Relaxed structures: Be2HgZnTe4

Films of Be2HgZnTe4 with (11-20) faces were cut to different thicknesses. Each has the bulk's composition, and bare surfaces. Indices refer to the conventional cell of the ordered crystal (P3m1). The in-plane lattice was held at the bulk's, and all atoms relaxed.

The (11-20) surface of Be2HgZnTe4 (P3m1), 4.2 Å film, relaxed in HSE06:
16
Lattice="14.1018 0 0 0 7.2879 0 0 0 15.0863" pbc="T T F"
Te 1.209 6.072 5.978
Te 4.731 1.242 6.267
Te 11.325 1.043 6.539
Te 7.994 6.233 6.623
Zn 3.543 6.368 7.074
Be 6.896 0.969 7.169
Hg 13.982 0.854 7.303
Be 10.253 6.371 7.301
Be 10.253 2.727 7.786
Hg 13.982 4.498 7.783
Be 6.896 4.613 7.918
Zn 3.543 2.724 8.012
Te 7.994 2.589 8.463
Te 11.325 4.687 8.547
Te 4.731 4.886 8.82
Te 1.209 2.428 9.108

The (11-20) surface of Be2HgZnTe4 (P3m1), 4.2 Å film, relaxed in PBEsol:
16
Lattice="13.9983 0 0 0 7.2266 0 0 0 15.0863" pbc="T T F"
Te 1.214 6.038 5.976
Te 4.681 1.227 6.268
Te 11.25 1.027 6.52
Te 7.934 6.178 6.6
Zn 3.51 6.313 7.09
Be 6.836 0.96 7.18
Hg 13.885 0.858 7.32
Be 10.182 6.307 7.304
Be 10.182 2.694 7.783
Hg 13.885 4.471 7.766
Be 6.836 4.573 7.907
Zn 3.51 2.699 7.996
Te 7.934 2.564 8.486
Te 11.25 4.64 8.566
Te 4.681 4.84 8.818
Te 1.214 2.424 9.111

The (11-20) surface of Be2HgZnTe4 (P3m1), 4.2 Å film, relaxed in r2SCAN:
16
Lattice="14.1342 0 0 0 7.293 0 0 0 15.0863" pbc="T T F"
Te 1.229 6.082 5.969
Te 4.725 1.238 6.283
Te 11.359 1.043 6.531
Te 8.012 6.236 6.616
Zn 3.541 6.373 7.078
Be 6.904 0.967 7.175
Hg 14.02 0.86 7.317
Be 10.28 6.372 7.298
Be 10.28 2.726 7.788
Hg 14.02 4.507 7.769
Be 6.904 4.614 7.912
Zn 3.541 2.727 8.008
Te 8.012 2.59 8.471
Te 11.359 4.689 8.555
Te 4.725 4.884 8.803
Te 1.229 2.436 9.117

The (11-20) surface of Be2HgZnTe4 (P3m1), 6.3 Å film, relaxed in HSE06:
24
Lattice="14.1018 0 0 0 7.2879 0 0 0 17.1725" pbc="T T F"
Te 1.113 5.836 6.026
Te 4.775 1.352 6.283
Te 11.109 1.272 6.495
Te 7.957 6.082 6.553
Hg 13.777 0.775 6.749
Zn 3.515 6.449 6.788
Be 6.956 0.891 7.051
Be 10.216 6.447 7.136
Te 1.167 2.31 8.586
Zn 3.866 2.312 8.586
Be 10.465 2.404 8.586
Te 7.955 2.509 8.586
Te 4.661 4.884 8.586
Te 11.329 4.853 8.586
Hg 0.277 5.001 8.586
Be 7.142 4.972 8.586
Be 10.216 6.447 10.037
Be 6.956 0.891 10.122
Hg 13.777 0.775 10.423
Zn 3.515 6.449 10.384
Te 7.957 6.082 10.619
Te 11.109 1.272 10.678
Te 4.775 1.352 10.889
Te 1.113 5.836 11.146

The (11-20) surface of Be2HgZnTe4 (P3m1), 6.3 Å film, relaxed in PBEsol:
24
Lattice="13.9983 0 0 0 7.2266 0 0 0 17.1725" pbc="T T F"
Te 1.116 5.789 6.043
Te 4.722 1.335 6.302
Te 11.036 1.262 6.495
Te 7.897 6.02 6.55
Hg 13.693 0.775 6.811
Zn 3.48 6.393 6.844
Be 6.897 0.875 7.078
Be 10.144 6.394 7.16
Te 1.175 2.346 8.586
Zn 3.83 2.268 8.586
Be 10.4 2.366 8.586
Te 7.905 2.499 8.586
Te 4.624 4.816 8.586
Te 11.261 4.793 8.586
Be 7.09 4.929 8.586
Hg 0.226 5.016 8.586
Be 10.144 6.394 10.013
Be 6.897 0.875 10.094
Zn 3.48 6.393 10.329
Hg 13.693 0.775 10.361
Te 7.897 6.02 10.623
Te 11.036 1.262 10.678
Te 4.722 1.335 10.87
Te 1.116 5.789 11.129

The (11-20) surface of Be2HgZnTe4 (P3m1), 6.3 Å film, relaxed in r2SCAN:
24
Lattice="14.1342 0 0 0 7.293 0 0 0 17.1725" pbc="T T F"
Te 1.139 5.847 6.017
Te 4.765 1.345 6.292
Te 11.142 1.27 6.483
Te 7.972 6.081 6.538
Hg 13.815 0.775 6.775
Zn 3.516 6.457 6.817
Be 6.962 0.886 7.043
Be 10.24 6.447 7.124
Te 1.187 2.334 8.586
Zn 3.864 2.305 8.586
Be 10.493 2.396 8.586
Te 7.969 2.504 8.586
Te 4.657 4.877 8.586
Te 11.364 4.86 8.586
Hg 0.29 5.047 8.586
Be 7.151 4.978 8.586
Be 10.24 6.447 10.048
Be 6.962 0.886 10.13
Hg 13.815 0.775 10.398
Zn 3.516 6.457 10.355
Te 7.972 6.081 10.634
Te 11.142 1.27 10.689
Te 4.765 1.345 10.88
Te 1.139 5.847 11.155

The (11-20) surface of Be2HgZnTe4 (P3m1), 8.3 Å film, relaxed in HSE06:
32
Lattice="14.1018 0 0 0 7.2879 0 0 0 19.2588" pbc="T T F"
Te 1.139 5.918 5.839
Te 4.781 1.327 6.234
Te 11.103 1.238 6.555
Te 7.938 6.093 6.633
Hg 13.776 0.748 6.804
Zn 3.498 6.447 6.803
Be 6.924 0.897 7.124
Be 10.18 6.447 7.228
Hg 0.059 4.934 8.231
Zn 3.778 2.376 8.424
Te 1.109 2.352 8.582
Be 10.461 2.413 8.6
Te 7.949 2.485 8.627
Te 11.279 4.839 8.616
Te 4.66 4.882 8.576
Be 7.129 4.907 8.593
Te 11.279 1.195 10.642
Te 7.949 6.129 10.632
Te 4.66 1.238 10.683
Be 7.129 1.263 10.666
Te 1.109 5.996 10.677
Be 10.461 6.057 10.659
Zn 3.778 6.019 10.835
Hg 0.059 1.29 11.028
Be 10.18 2.804 12.031
Be 6.924 4.541 12.135
Zn 3.498 2.803 12.456
Hg 13.776 4.392 12.454
Te 7.938 2.449 12.626
Te 11.103 4.882 12.704
Te 4.781 4.971 13.025
Te 1.139 2.275 13.42

The (11-20) surface of Be2HgZnTe4 (P3m1), 8.3 Å film, relaxed in PBEsol:
32
Lattice="13.9983 0 0 0 7.2266 0 0 0 19.2588" pbc="T T F"
Te 1.156 5.866 5.849
Te 4.722 1.321 6.268
Te 11.031 1.229 6.572
Te 7.867 6.032 6.639
Hg 13.689 0.717 6.876
Zn 3.467 6.394 6.856
Be 6.861 0.887 7.156
Be 10.099 6.395 7.255
Hg 0.055 4.932 8.235
Zn 3.74 2.343 8.449
Te 1.107 2.359 8.604
Be 10.397 2.388 8.616
Te 7.898 2.473 8.635
Te 4.617 4.826 8.589
Te 11.207 4.787 8.62
Be 7.075 4.863 8.607
Te 11.207 1.174 10.639
Be 10.397 6.001 10.643
Te 7.898 6.086 10.624
Te 4.617 1.213 10.67
Be 7.075 1.25 10.652
Te 1.107 5.973 10.655
Zn 3.74 5.956 10.81
Hg 0.055 1.319 11.023
Be 10.099 2.782 12.004
Be 6.861 4.5 12.103
Zn 3.467 2.781 12.403
Hg 13.689 4.33 12.382
Te 7.867 2.419 12.62
Te 11.031 4.842 12.687
Te 4.722 4.934 12.991
Te 1.156 2.253 13.409

The (11-20) surface of Be2HgZnTe4 (P3m1), 8.3 Å film, relaxed in r2SCAN:
32
Lattice="14.1342 0 0 0 7.293 0 0 0 19.2588" pbc="T T F"
Te 1.172 5.924 5.827
Te 4.766 1.324 6.254
Te 11.142 1.235 6.542
Te 7.951 6.095 6.614
Hg 13.818 0.732 6.831
Zn 3.499 6.453 6.828
Be 6.929 0.895 7.117
Be 10.202 6.449 7.211
Hg 0.064 4.965 8.225
Zn 3.777 2.374 8.44
Te 1.124 2.369 8.584
Be 10.491 2.408 8.593
Te 7.966 2.485 8.619
Te 11.311 4.844 8.608
Te 4.656 4.878 8.574
Be 7.137 4.913 8.585
Te 7.966 6.131 10.639
Te 4.656 1.231 10.685
Te 11.311 1.197 10.651
Be 7.137 1.267 10.674
Te 1.124 6.016 10.674
Be 10.491 6.055 10.665
Zn 3.777 6.02 10.819
Hg 0.064 1.319 11.034
Be 10.202 2.803 12.047
Be 6.929 4.541 12.141
Zn 3.499 2.807 12.43
Hg 13.818 4.379 12.428
Te 7.951 2.448 12.645
Te 11.142 4.881 12.717
Te 4.766 4.971 13.004
Te 1.172 2.278 13.432

The (11-20) surface of Be2HgZnTe4 (P3m1), 10.4 Å film, relaxed in HSE06:
40
Lattice="14.1018 0 0 0 7.2879 0 0 0 21.345" pbc="T T F"
Te 1.127 5.886 5.816
Te 4.802 1.329 6.227
Te 11.062 1.246 6.582
Hg 13.732 0.72 6.676
Te 7.935 6.08 6.668
Zn 3.491 6.454 6.751
Be 6.923 0.885 7.155
Be 10.167 6.449 7.267
Hg 0.033 4.949 8.245
Te 1.126 2.368 8.369
Zn 3.796 2.371 8.426
Te 4.657 4.878 8.516
Be 10.431 2.416 8.644
Be 7.124 4.911 8.636
Te 7.936 2.485 8.672
Te 11.265 4.837 8.654
Te 4.687 1.238 10.673
Be 7.148 1.217 10.673
Te 11.211 1.227 10.673
Hg 14.044 1.312 10.673
Te 1.051 6.006 10.673
Zn 3.694 6.067 10.673
Te 7.947 6.085 10.673
Be 10.465 6.08 10.673
Be 10.431 2.416 12.701
Te 7.936 2.485 12.673
Te 11.265 4.837 12.691
Be 7.124 4.911 12.709
Te 4.657 4.878 12.829
Zn 3.796 2.371 12.919
Te 1.126 2.368 12.976
Hg 0.033 4.949 13.1
Be 10.167 6.449 14.078
Be 6.923 0.885 14.19
Zn 3.491 6.454 14.594
Hg 13.732 0.72 14.669
Te 7.935 6.08 14.677
Te 11.062 1.246 14.763
Te 4.802 1.329 15.118
Te 1.127 5.886 15.529

The (11-20) surface of Be2HgZnTe4 (P3m1), 10.4 Å film, relaxed in PBEsol:
40
Lattice="13.9983 0 0 0 7.2266 0 0 0 21.345" pbc="T T F"
Te 1.143 5.829 5.845
Te 4.742 1.322 6.27
Te 10.988 1.239 6.601
Te 7.865 6.019 6.678
Hg 13.643 0.691 6.755
Zn 3.459 6.403 6.82
Be 6.858 0.873 7.195
Be 10.085 6.399 7.303
Hg 0.023 4.941 8.259
Te 1.128 2.372 8.392
Zn 3.759 2.339 8.459
Te 4.613 4.824 8.545
Be 10.365 2.392 8.659
Te 7.882 2.472 8.686
Te 11.191 4.787 8.669
Be 7.068 4.868 8.654
Te 4.647 1.221 10.673
Be 7.099 1.204 10.673
Te 11.138 1.211 10.673
Hg 13.948 1.309 10.673
Te 1.055 5.959 10.673
Zn 3.668 6.015 10.673
Te 7.892 6.037 10.673
Be 10.398 6.032 10.673
Be 10.365 2.392 12.686
Te 7.882 2.472 12.659
Te 11.191 4.787 12.676
Be 7.068 4.868 12.691
Te 4.613 4.824 12.8
Zn 3.759 2.339 12.886
Te 1.128 2.372 12.953
Hg 0.023 4.941 13.086
Be 10.085 6.399 14.042
Be 6.858 0.873 14.15
Zn 3.459 6.403 14.525
Hg 13.643 0.691 14.59
Te 10.988 1.239 14.744
Te 7.865 6.019 14.667
Te 4.742 1.322 15.075
Te 1.143 5.829 15.5

The (11-20) surface of Be2HgZnTe4 (P3m1), 10.4 Å film, relaxed in r2SCAN:
40
Lattice="14.1342 0 0 0 7.293 0 0 0 21.345" pbc="T T F"
Te 1.163 5.892 5.806
Te 4.788 1.326 6.245
Te 11.1 1.242 6.565
Te 7.947 6.081 6.645
Hg 13.772 0.7 6.702
Zn 3.494 6.462 6.784
Be 6.929 0.882 7.145
Be 10.188 6.449 7.247
Hg 0.04 4.976 8.236
Te 1.144 2.381 8.367
Zn 3.796 2.37 8.438
Te 4.65 4.875 8.525
Be 10.46 2.412 8.635
Te 11.298 4.841 8.642
Be 7.13 4.917 8.627
Te 7.952 2.485 8.662
Te 4.68 1.235 10.673
Be 7.154 1.22 10.673
Te 11.245 1.227 10.673
Hg 14.081 1.331 10.673
Te 1.067 6.018 10.673
Zn 3.699 6.073 10.673
Te 7.963 6.089 10.673
Be 10.495 6.081 10.673
Be 10.46 2.412 12.71
Te 7.952 2.485 12.683
Te 11.298 4.841 12.703
Be 7.13 4.917 12.718
Te 4.65 4.875 12.82
Zn 3.796 2.37 12.907
Te 1.144 2.381 12.978
Hg 0.04 4.976 13.109
Be 10.188 6.449 14.098
Be 6.929 0.882 14.2
Hg 13.772 0.7 14.643
Zn 3.494 6.462 14.561
Te 7.947 6.081 14.7
Te 11.1 1.242 14.78
Te 4.788 1.326 15.1
Te 1.163 5.892 15.539
